Relaxed structures: In4Ga3P6As

In In4Ga3P6As, one P atom in 12 (site 5 of 6) was replaced by C or Se. All runs used one cell of 28 atoms, in which the atoms and the lattice relaxed.

C substituting for P (site 5 of 6) in In4Ga3P6As (Cm), 1 in 12, relaxed in r2SCAN:
28
Lattice="-7.9305 0.0026 -0.0032 -1.9853 8.8131 -0.0022 1.9782 5.0993 -9.1501" pbc="T T T"
P -3.967 6.477 -8.783
P -0.006 6.452 -8.77
Ga -5.967 10.717 -7.708
Ga -1.974 10.662 -7.737
P -7.965 12.003 -7.403
P -3.94 11.977 -7.392
In -3.972 7.412 -6.437
In -0.006 7.158 -6.322
P -6.01 8.896 -6.174
P -1.93 8.88 -6.159
Ga -6.219 4.307 -5.276
Ga -1.717 4.3 -5.269
P -3.97 5.348 -4.971
C -0.002 5.376 -4.977
Ga -1.983 9.748 -3.975
Ga -5.956 9.815 -4.011
As -5.98 2.402 -3.694
As -1.953 2.388 -3.679
In -7.926 6.323 -2.965
In -3.98 6.493 -2.717
P -1.928 7.943 -2.474
P -6.01 7.989 -2.498
In -5.971 3.304 -1.241
In -1.963 3.297 -1.216
P -7.93 4.847 -0.828
P -3.968 4.786 -0.815
In -5.959 8.677 -0.055
In -1.977 8.69 -0.055

C substituting for P (site 5 of 6) in In4Ga3P6As (Cm), 1 in 12, relaxed in PBEsol:
28
Lattice="-7.8948 0.0037 -0.0043 -1.9775 8.7791 -0.0004 1.9673 5.0771 -9.1111" pbc="T T T"
P -3.95 6.449 -8.741
P -0.009 6.424 -8.732
Ga -1.967 10.619 -7.704
Ga -5.942 10.675 -7.674
P -3.925 11.93 -7.356
P -7.931 11.958 -7.367
In -3.956 7.38 -6.403
In -0.008 7.129 -6.295
P -5.988 8.855 -6.15
P -1.92 8.84 -6.133
Ga -6.195 4.3 -5.257
Ga -1.708 4.292 -5.249
C -0.004 5.362 -4.954
P -3.953 5.317 -4.95
Ga -1.976 9.707 -3.956
Ga -5.931 9.777 -3.994
As -5.954 2.399 -3.681
As -1.945 2.384 -3.667
In -7.89 6.296 -2.953
In -3.964 6.467 -2.708
P -1.917 7.906 -2.461
P -5.989 7.955 -2.487
In -5.946 3.29 -1.234
In -1.953 3.285 -1.211
P -7.894 4.833 -0.826
P -3.951 4.768 -0.814
In -5.933 8.639 -0.055
In -1.969 8.653 -0.055

Se substituting for P (site 5 of 6) in In4Ga3P6As (Cm), 1 in 12, relaxed in r2SCAN:
28
Lattice="-8.2398 -0.018 -0.0037 -2.0402 8.8688 0.0017 2.0678 5.1356 -9.2294" pbc="T T T"
P -4.111 6.502 -8.9
P 0.009 6.504 -8.88
Ga -6.153 10.74 -7.826
Ga -2.042 10.767 -7.799
P -8.204 11.99 -7.545
P -4.115 12.007 -7.544
In -4.101 7.464 -6.562
In 0.024 7.6 -6.614
P -6.138 8.972 -6.217
P -2.065 8.979 -6.215
Ga -6.032 4.08 -5.384
Ga -2.193 4.088 -5.378
P -4.115 5.42 -5.008
Se 0.004 5.407 -5.011
Ga -6.158 9.808 -3.999
Ga -2.039 9.842 -4.01
As -6.167 2.298 -3.706
As -2.074 2.306 -3.7
In -4.099 6.502 -2.676
In -8.227 6.585 -2.574
P -2.07 8.038 -2.455
P -6.143 8.008 -2.447
In -6.157 3.331 -1.273
In -2.062 3.328 -1.266
P -8.236 4.737 -0.824
P -4.108 4.771 -0.799
In -6.16 8.8 -0.006
In -2.034 8.806 -0.006

Se substituting for P (site 5 of 6) in In4Ga3P6As (Cm), 1 in 12, relaxed in PBEsol:
28
Lattice="-8.2092 -0.0183 -0.0036 -2.0322 8.8319 0.0018 2.0605 5.1143 -9.1943" pbc="T T T"
P -4.096 6.473 -8.867
P 0.009 6.473 -8.847
Ga -6.13 10.695 -7.796
Ga -2.033 10.723 -7.769
P -8.174 11.94 -7.521
P -4.097 11.956 -7.52
In 0.024 7.567 -6.589
In -4.085 7.434 -6.538
P -6.114 8.933 -6.193
P -2.057 8.939 -6.191
Ga -6.012 4.069 -5.367
Ga -2.182 4.076 -5.361
P -4.099 5.405 -4.988
Se 0.004 5.384 -4.993
Ga -6.135 9.768 -3.981
Ga -2.031 9.801 -3.992
As -6.145 2.291 -3.689
As -2.066 2.298 -3.683
In -4.083 6.472 -2.663
In -8.197 6.555 -2.563
P -6.118 7.972 -2.437
P -2.063 8.002 -2.444
In -6.133 3.318 -1.266
In -2.054 3.314 -1.258
P -8.206 4.715 -0.82
P -4.092 4.749 -0.796
In -6.137 8.761 -0.009
In -2.025 8.768 -0.008
